Relaxed structures: NaZnSb

In NaZnSb, every Na atom was replaced by K, Rb or Cs. Each began in the structure of NaZnSb, and the atoms and the lattice relaxed within its symmetry.

NaZnSb (F-43m), relaxed in r2SCAN (VASP):
{"group": "F-43m", "cell": {"a": 6.515}, "sites": [["Na", "4a", 0, 0, 0], ["Sb", "4b", 0, 0, 0.5], ["Zn", "4c", 0.25, 0.25, 0.25]]}

NaZnSb (F-43m), relaxed in PBEsol (Quantum ESPRESSO):
{"group": "F-43m", "cell": {"a": 6.48}, "sites": [["Na", "4a", 0, 0, 0], ["Sb", "4b", 0, 0, 0.5], ["Zn", "4c", 0.25, 0.25, 0.25]]}

NaZnSb (F-43m), relaxed in LDA (VASP):
{"group": "F-43m", "cell": {"a": 6.406}, "sites": [["Na", "4a", 0, 0, 0], ["Sb", "4b", 0, 0, 0.5], ["Zn", "4c", 0.25, 0.25, 0.25]]}

NaZnSb (F-43m), relaxed in r2SCAN+D3(BJ) (GPAW):
{"group": "F-43m", "cell": {"a": 6.461}, "sites": [["Na", "4a", 0, 0, 0], ["Sb", "4b", 0, 0, 0.5], ["Zn", "4c", 0.25, 0.25, 0.25]]}

NaZnSb (F-43m), relaxed in HSE06 (VASP):
{"group": "F-43m", "cell": {"a": 6.55}, "sites": [["Na", "4a", 0, 0, 0], ["Sb", "4b", 0, 0, 0.5], ["Zn", "4c", 0.25, 0.25, 0.25]]}

NaZnSb (F-43m), relaxed in TPSSh (VASP):
{"group": "F-43m", "cell": {"a": 6.518}, "sites": [["Na", "4a", 0, 0, 0], ["Sb", "4b", 0, 0, 0.5], ["Zn", "4c", 0.25, 0.25, 0.25]]}

KZnSb (F-43m), unstable to distortion according to a learned potential, relaxed in PBEsol (Quantum ESPRESSO):
{"group": "F-43m", "cell": {"a": 6.844}, "sites": [["K", "4a", 0, 0, 0], ["Sb", "4b", 0, 0, 0.5], ["Zn", "4c", 0.25, 0.25, 0.25]]}

KZnSb (F-43m), unstable to distortion according to a learned potential, relaxed in LDA (VASP):
{"group": "F-43m", "cell": {"a": 6.769}, "sites": [["K", "4a", 0, 0, 0], ["Sb", "4b", 0, 0, 0.5], ["Zn", "4c", 0.25, 0.25, 0.25]]}

KZnSb (F-43m), unstable to distortion according to a learned potential, relaxed in r2SCAN+D3(BJ) (GPAW):
{"group": "F-43m", "cell": {"a": 6.869}, "sites": [["K", "4a", 0, 0, 0], ["Sb", "4b", 0, 0, 0.5], ["Zn", "4c", 0.25, 0.25, 0.25]]}

KZnSb (F-43m), unstable to distortion according to a learned potential, relaxed in HSE06 (VASP):
{"group": "F-43m", "cell": {"a": 6.964}, "sites": [["K", "4a", 0, 0, 0], ["Sb", "4b", 0, 0, 0.5], ["Zn", "4c", 0.25, 0.25, 0.25]]}

RbZnSb (F-43m), unstable to distortion according to a learned potential, relaxed in PBEsol (Quantum ESPRESSO):
{"group": "F-43m", "cell": {"a": 7.074}, "sites": [["Rb", "4a", 0, 0, 0], ["Sb", "4b", 0, 0, 0.5], ["Zn", "4c", 0.25, 0.25, 0.25]]}

RbZnSb (F-43m), unstable to distortion according to a learned potential, relaxed in LDA (VASP):
{"group": "F-43m", "cell": {"a": 6.994}, "sites": [["Rb", "4a", 0, 0, 0], ["Sb", "4b", 0, 0, 0.5], ["Zn", "4c", 0.25, 0.25, 0.25]]}

RbZnSb (F-43m), unstable to distortion according to a learned potential, relaxed in r2SCAN+D3(BJ) (GPAW):
{"group": "F-43m", "cell": {"a": 7.119}, "sites": [["Rb", "4a", 0, 0, 0], ["Sb", "4b", 0, 0, 0.5], ["Zn", "4c", 0.25, 0.25, 0.25]]}

RbZnSb (F-43m), unstable to distortion according to a learned potential, relaxed in HSE06 (VASP):
{"group": "F-43m", "cell": {"a": 7.198}, "sites": [["Rb", "4a", 0, 0, 0], ["Sb", "4b", 0, 0, 0.5], ["Zn", "4c", 0.25, 0.25, 0.25]]}

CsZnSb (F-43m), unstable to distortion according to a learned potential, relaxed in PBEsol (Quantum ESPRESSO):
{"group": "F-43m", "cell": {"a": 7.346}, "sites": [["Cs", "4a", 0, 0, 0], ["Sb", "4b", 0, 0, 0.5], ["Zn", "4c", 0.25, 0.25, 0.25]]}

CsZnSb (F-43m), unstable to distortion according to a learned potential, relaxed in LDA (VASP):
{"group": "F-43m", "cell": {"a": 7.279}, "sites": [["Cs", "4a", 0, 0, 0], ["Sb", "4b", 0, 0, 0.5], ["Zn", "4c", 0.25, 0.25, 0.25]]}

CsZnSb (F-43m), unstable to distortion according to a learned potential, relaxed in r2SCAN+D3(BJ) (GPAW):
{"group": "F-43m", "cell": {"a": 7.444}, "sites": [["Cs", "4a", 0, 0, 0], ["Sb", "4b", 0, 0, 0.5], ["Zn", "4c", 0.25, 0.25, 0.25]]}

CsZnSb (F-43m), unstable to distortion according to a learned potential, relaxed in HSE06 (VASP):
{"group": "F-43m", "cell": {"a": 7.495}, "sites": [["Cs", "4a", 0, 0, 0], ["Sb", "4b", 0, 0, 0.5], ["Zn", "4c", 0.25, 0.25, 0.25]]}
